Relaxed structures from a DFT study of Sb on Si's site in GeSi (F-43m)

They can include metastable forms and reference structures, such as a clean host or a free molecule. Learned potentials proposed many of the starting structures, and made any amorphous part.

A periodic cell (Ge27SbSi26, charge +1), relaxed in r2SCAN:
54
Lattice="-8.3202 0 8.3202 0 8.3202 8.3202 -8.3202 8.3202 0" pbc="T T T"
Ge -2.774 0.008 2.767
Ge -2.763 5.534 2.782
Ge -0.092 2.885 2.868
Ge -5.405 8.194 2.915
Si -4.159 4.155 4.156
Si -6.945 6.907 4.193
Si -9.723 9.704 4.18
Ge -2.77 2.777 5.547
Ge -0.005 5.535 5.541
Ge -11.093 5.557 5.545
Ge -2.768 8.302 5.547
Ge -5.534 5.534 5.552
Ge -8.313 8.329 5.553
Ge -5.544 11.093 5.564
Si -6.963 4.189 6.91
Si -9.712 6.95 6.928
Si -4.161 6.937 6.938
Si -12.458 9.703 6.911
Si -6.929 9.711 6.942
Si -9.7 12.477 6.936
Ge -5.452 2.887 8.219
Ge -0.133 8.201 8.182
Ge -2.776 5.535 8.311
Ge -8.322 5.566 8.316
Ge -11.088 8.329 8.325
Ge -5.544 8.317 8.32
Ge -8.319 11.089 8.32
Ge -2.788 11.094 8.319
Ge -5.551 13.861 8.328
Si -9.725 4.187 9.676
Si -12.445 6.907 9.695
Si -6.931 6.942 9.706
Sb -15.245 9.665 9.709
Si -9.698 9.71 9.709
Si -4.164 9.71 9.704
Si -12.457 12.507 9.733
Si -6.931 12.474 9.706
Si -9.734 15.227 9.718
Ge -5.541 5.564 11.095
Ge -8.317 8.317 11.091
Ge -11.076 11.094 11.092
Ge -5.544 11.089 11.092
Ge -8.31 13.861 11.085
Si -9.698 6.936 12.475
Si -12.443 9.742 12.515
Si -6.933 9.711 12.47
Si -15.221 12.507 12.502
Si -9.708 12.501 12.479
Si -12.473 15.27 12.482
Ge -8.319 11.095 13.846
Ge -5.55 8.328 13.859
Si -9.735 9.744 15.221
Si -15.237 15.228 15.223
Si -12.477 12.501 15.251

A periodic cell (Ge64SbSi63, charge +1), relaxed in r2SCAN:
128
Lattice="-11.0936 0 11.0936 0 11.0936 11.0936 -11.0936 11.0936 0" pbc="T T T"
Ge -5.55 5.549 0.002
Ge -8.32 5.545 2.774
Ge -2.789 5.563 2.783
Ge -5.529 8.305 2.781
Ge -0.122 2.899 2.897
Ge -8.202 10.975 2.891
Si -4.167 4.159 4.16
Si -6.935 6.93 4.159
Si -9.721 9.674 4.196
Si -12.515 12.465 4.195
Ge -5.549 0.005 5.544
Ge -11.092 5.549 5.543
Ge -5.547 5.55 5.547
Ge -13.867 8.322 5.547
Ge -2.774 8.322 5.547
Ge -2.788 2.783 5.563
Ge -0.009 5.562 5.561
Ge -8.313 8.305 5.565
Ge -11.091 11.098 5.56
Ge -5.531 11.089 5.563
Ge -8.32 13.868 5.56
Si -6.934 4.16 6.927
Si -9.713 6.934 6.936
Si -4.161 6.936 6.933
Si -12.483 9.707 6.937
Si -6.934 9.709 6.939
Si -15.253 12.476 6.934
Si -9.705 12.482 6.943
Si -12.48 15.253 6.941
Ge -5.532 2.783 8.306
Ge -13.867 5.55 8.32
Ge -8.312 5.563 8.306
Ge -2.775 5.55 8.319
Ge -16.641 8.323 8.32
Ge -11.093 8.325 8.323
Ge -5.547 8.322 8.32
Ge -0.01 8.304 8.302
Ge -13.865 11.098 8.323
Ge -8.319 11.095 8.326
Ge -2.79 11.086 8.305
Ge -11.092 13.869 8.325
Ge -5.548 13.869 8.323
Ge -8.322 16.641 8.322
Si -9.723 4.196 9.674
Si -12.483 6.939 9.704
Si -6.935 6.941 9.708
Si -15.251 9.706 9.704
Si -9.708 9.711 9.709
Si -4.167 9.709 9.708
Si -17.992 12.464 9.672
Si -12.479 12.483 9.709
Si -6.934 12.484 9.709
Si -15.246 15.253 9.708
Si -9.705 15.255 9.71
Si -12.479 18.021 9.709
Ge -8.198 2.896 10.973
Ge -0.119 10.974 10.973
Ge -11.093 5.561 11.095
Ge -5.534 5.561 11.085
Ge -13.865 8.325 11.095
Ge -8.32 8.328 11.094
Ge -2.792 8.304 11.085
Ge -16.627 11.098 11.097
Ge -11.093 11.098 11.095
Ge -5.551 11.096 11.095
Ge -13.863 13.869 11.096
Ge -8.321 13.868 11.096
Ge -2.784 13.869 11.092
Ge -11.091 16.64 11.096
Ge -8.322 19.405 11.094
Si -12.515 4.196 12.464
Si -15.251 6.934 12.474
Si -9.707 6.945 12.48
Si -17.991 9.673 12.465
Si -12.479 9.711 12.479
Si -6.935 9.71 12.482
Sb -20.804 12.486 12.48
Si -15.246 12.482 12.483
Si -9.707 12.482 12.481
Si -4.167 12.483 12.479
Si -17.994 15.291 12.498
Si -12.478 15.254 12.481
Si -6.935 15.254 12.479
Si -15.256 18.027 12.486
Si -9.705 18.023 12.482
Si -12.517 20.767 12.493
Ge -8.321 5.564 13.867
Ge -11.094 8.328 13.868
Ge -5.547 8.325 13.866
Ge -13.862 11.095 13.869
Ge -8.321 11.098 13.867
Ge -2.785 11.096 13.865
Ge -16.631 13.868 13.868
Ge -11.092 13.868 13.866
Ge -5.551 13.869 13.866
Ge -13.866 16.641 13.866
Ge -11.093 19.407 13.865
Si -12.479 6.941 15.252
Si -15.248 9.709 15.253
Si -9.705 9.711 15.252
Si -17.994 12.495 15.288
Si -12.478 12.484 15.253
Si -6.936 12.483 15.252
Si -20.783 15.291 15.288
Si -15.25 15.259 15.257
Si -9.708 15.254 15.252
Si -18.022 18.034 15.258
Si -12.484 18.027 15.255
Si -15.256 20.8 15.258
Ge -8.321 8.325 16.64
Ge -11.093 11.097 16.637
Ge -13.865 13.869 16.639
Ge -8.322 13.869 16.637
Ge -16.64 16.643 16.641
Si -12.479 9.71 18.02
Si -15.253 12.489 18.028
Si -9.708 12.483 18.02
Si -18.023 15.259 18.031
Si -12.483 15.261 18.023
Si -20.795 18.027 18.025
Si -15.254 18.029 18.027
Si -18.023 20.8 18.023
Ge -8.323 11.096 19.401
Ge -11.095 13.87 19.403
Si -12.514 12.496 20.765
Si -15.257 15.261 20.798
Si -18.025 18.027 20.796
Si -20.786 20.766 20.763

A periodic cell (Ge27SbSi26, charge +1), relaxed in HSE06:
54
Lattice="-8.3202 0 8.3202 0 8.3202 8.3202 -8.3202 8.3202 0" pbc="T T T"
Ge -5.543 2.77 2.772
Ge -2.764 5.534 2.78
Ge -0.091 2.878 2.866
Ge -5.418 8.204 2.901
Si -4.159 4.157 4.158
Si -6.942 6.91 4.189
Si -9.723 9.701 4.179
Ge -11.092 5.556 5.545
Ge -2.769 8.305 5.548
Ge -11.09 11.091 5.546
Ge -8.322 13.855 5.542
Ge -5.537 5.535 5.552
Ge -8.312 8.326 5.553
Ge -5.545 11.092 5.561
Si -6.958 4.185 6.913
Si -9.709 6.949 6.93
Si -4.161 6.935 6.938
Si -12.459 9.702 6.912
Si -6.929 9.712 6.941
Si -9.703 12.477 6.934
Ge -5.454 2.877 8.223
Ge -0.118 8.211 8.195
Ge -8.319 5.562 8.318
Ge -11.087 8.327 8.326
Ge -5.543 8.318 8.32
Ge -8.317 11.091 8.32
Ge -2.784 11.093 8.319
Ge -11.095 13.855 8.315
Ge -5.552 13.862 8.327
Si -9.722 4.185 9.681
Si -12.448 6.909 9.697
Si -6.931 6.944 9.705
Sb -15.248 9.681 9.711
Si -9.697 9.712 9.707
Si -4.163 9.712 9.704
Si -12.46 12.505 9.728
Si -6.93 12.477 9.707
Si -9.732 15.233 9.715
Ge -5.544 5.561 11.092
Ge -8.318 8.318 11.092
Ge -2.776 8.326 11.087
Ge -11.079 11.092 11.091
Ge -8.311 13.863 11.085
Si -9.699 6.935 12.476
Si -12.449 9.736 12.51
Si -6.933 9.713 12.472
Si -15.226 12.505 12.498
Si -9.707 12.498 12.478
Si -12.476 15.268 12.48
Ge -5.55 8.327 13.859
Ge -8.319 11.093 13.85
Si -9.732 9.738 15.224
Si -15.24 15.232 15.224
Si -12.477 12.499 15.252

A periodic cell (Ge27SbSi26, net moment 1 μB), relaxed in HSE06:
54
Lattice="-8.3202 0 8.3202 0 8.3202 8.3202 -8.3202 8.3202 0" pbc="T T T"
Ge -2.775 0.009 2.773
Ge -5.542 2.774 2.777
Ge -2.765 5.543 2.783
Ge -0.104 2.883 2.88
Ge -5.406 8.191 2.916
Si -4.16 4.173 4.162
Si -6.95 6.918 4.194
Si -9.727 9.712 4.186
Ge -5.547 0.008 5.542
Ge -2.772 2.782 5.549
Ge -0.006 5.544 5.542
Ge -11.094 5.56 5.547
Ge -2.771 8.313 5.549
Ge -5.538 5.543 5.556
Ge -8.318 8.328 5.555
Ge -5.546 11.095 5.562
Si -6.963 4.196 6.913
Si -9.709 6.957 6.933
Si -4.163 6.951 6.94
Si -12.457 9.712 6.911
Si -6.932 9.719 6.941
Si -9.704 12.493 6.937
Ge -5.444 2.884 8.211
Ge -0.134 8.196 8.186
Ge -2.778 5.544 8.315
Ge -8.323 5.561 8.319
Ge -11.088 8.329 8.322
Ge -5.546 8.322 8.323
Ge -8.322 11.093 8.318
Ge -2.786 11.097 8.322
Ge -5.551 13.86 8.328
Si -9.726 4.195 9.683
Si -12.447 6.918 9.692
Si -6.932 6.947 9.707
Sb -15.252 9.681 9.713
Si -9.699 9.719 9.706
Si -4.164 9.72 9.709
Si -12.458 12.514 9.729
Si -6.933 12.479 9.708
Si -9.734 15.238 9.724
Ge -5.543 5.559 11.096
Ge -8.317 8.322 11.091
Ge -11.079 11.096 11.092
Ge -8.312 13.859 11.089
Si -9.699 6.951 12.476
Si -6.932 9.719 12.474
Si -12.449 9.75 12.511
Si -15.228 12.516 12.504
Si -9.707 12.506 12.48
Si -12.478 15.277 12.481
Ge -8.32 11.096 13.851
Si -9.731 9.751 15.227
Si -15.237 15.239 15.226
Si -12.479 12.506 15.255

A periodic cell (Ge27SbSi26, charge +1), relaxed in DD-RSH-CAM:
54
Lattice="-8.3202 0 8.3202 0 8.3202 8.3202 -8.3202 8.3202 0" pbc="T T T"
Ge -2.774 0.008 2.767
Ge -2.763 5.534 2.782
Ge -0.092 2.885 2.868
Ge -5.405 8.194 2.915
Si -4.159 4.155 4.156
Si -6.945 6.907 4.193
Si -9.723 9.704 4.18
Ge -2.77 2.777 5.547
Ge -0.005 5.535 5.541
Ge -11.093 5.557 5.545
Ge -2.768 8.302 5.547
Ge -5.534 5.534 5.552
Ge -8.313 8.329 5.553
Ge -5.544 11.093 5.564
Si -6.963 4.189 6.91
Si -9.712 6.95 6.928
Si -4.161 6.937 6.938
Si -12.458 9.703 6.911
Si -6.929 9.711 6.942
Si -9.7 12.477 6.936
Ge -5.452 2.887 8.219
Ge -0.133 8.201 8.182
Ge -2.776 5.535 8.311
Ge -8.322 5.566 8.316
Ge -11.088 8.329 8.325
Ge -5.544 8.317 8.32
Ge -8.319 11.089 8.32
Ge -2.788 11.094 8.319
Ge -5.551 13.861 8.328
Si -9.725 4.187 9.676
Si -12.445 6.907 9.695
Si -6.931 6.942 9.706
Sb -15.245 9.665 9.709
Si -9.698 9.71 9.709
Si -4.164 9.71 9.704
Si -12.457 12.507 9.733
Si -6.931 12.474 9.706
Si -9.734 15.227 9.718
Ge -5.541 5.564 11.095
Ge -8.317 8.317 11.091
Ge -11.076 11.094 11.092
Ge -5.544 11.089 11.092
Ge -8.31 13.861 11.085
Si -9.698 6.936 12.475
Si -12.443 9.742 12.515
Si -6.933 9.711 12.47
Si -15.221 12.507 12.502
Si -9.708 12.501 12.479
Si -12.473 15.27 12.482
Ge -8.319 11.095 13.846
Ge -5.55 8.328 13.859
Si -9.735 9.744 15.221
Si -15.237 15.228 15.223
Si -12.477 12.501 15.251

A periodic cell (Ge27SbSi26, net moment 1 μB), relaxed in DD-RSH-CAM:
54
Lattice="-8.3202 0 8.3202 0 8.3202 8.3202 -8.3202 8.3202 0" pbc="T T T"
Ge -2.775 0.009 2.773
Ge -5.542 2.774 2.777
Ge -2.765 5.543 2.783
Ge -0.104 2.883 2.88
Ge -5.406 8.191 2.916
Si -4.16 4.173 4.162
Si -6.95 6.918 4.194
Si -9.727 9.712 4.186
Ge -5.547 0.008 5.542
Ge -2.772 2.782 5.549
Ge -0.006 5.544 5.542
Ge -11.094 5.56 5.547
Ge -2.771 8.313 5.549
Ge -5.538 5.543 5.556
Ge -8.318 8.328 5.555
Ge -5.546 11.095 5.562
Si -6.963 4.196 6.913
Si -9.709 6.957 6.933
Si -4.163 6.951 6.94
Si -12.457 9.712 6.911
Si -6.932 9.719 6.941
Si -9.704 12.493 6.937
Ge -5.444 2.884 8.211
Ge -0.134 8.196 8.186
Ge -2.778 5.544 8.315
Ge -8.323 5.561 8.319
Ge -11.088 8.329 8.322
Ge -5.546 8.322 8.323
Ge -8.322 11.093 8.318
Ge -2.786 11.097 8.322
Ge -5.551 13.86 8.328
Si -9.726 4.195 9.683
Si -12.447 6.918 9.692
Si -6.932 6.947 9.707
Sb -15.252 9.681 9.713
Si -9.699 9.719 9.706
Si -4.164 9.72 9.709
Si -12.458 12.514 9.729
Si -6.933 12.479 9.708
Si -9.734 15.238 9.724
Ge -5.543 5.559 11.096
Ge -8.317 8.322 11.091
Ge -11.079 11.096 11.092
Ge -8.312 13.859 11.089
Si -9.699 6.951 12.476
Si -6.932 9.719 12.474
Si -12.449 9.75 12.511
Si -15.228 12.516 12.504
Si -9.707 12.506 12.48
Si -12.478 15.277 12.481
Ge -8.32 11.096 13.851
Si -9.731 9.751 15.227
Si -15.237 15.239 15.226
Si -12.479 12.506 15.255
